Relaxed structures: YAl7N8

In YAl7N8, every Y atom was replaced by Ga or In. Each began in the structure of YAl7N8, and the atoms and the lattice relaxed within its symmetry.

GaAl7N8 (Cmmm), relaxed in PBEsol (VASP):
{"group": "Cmmm", "cell": {"a": 5.754, "b": 8.139, "c": 5.755}, "sites": [["Al", "2a", 0, 0, 0], ["Al", "2b", 0, 0.5, 0], ["Al", "2d", 0, 0, 0.5], ["Al", "8m", 0.25, 0.25, 0.2487], ["Ga", "2c", 0, 0.5, 0.5], ["N", "4i", 0, 0.2511, 0], ["N", "4j", 0, 0.2454, 0.5], ["N", "8o", 0.2466, 0, 0.2458]]}

InAl7N8 (Cmmm), relaxed in PBEsol (VASP):
{"group": "Cmmm", "cell": {"a": 5.851, "b": 8.271, "c": 5.865}, "sites": [["Al", "2a", 0, 0, 0], ["Al", "2b", 0, 0.5, 0], ["Al", "2d", 0, 0, 0.5], ["Al", "8m", 0.25, 0.25, 0.2436], ["In", "2c", 0, 0.5, 0.5], ["N", "4i", 0, 0.2542, 0], ["N", "4j", 0, 0.2355, 0.5], ["N", "8o", 0.2395, 0, 0.2357]]}
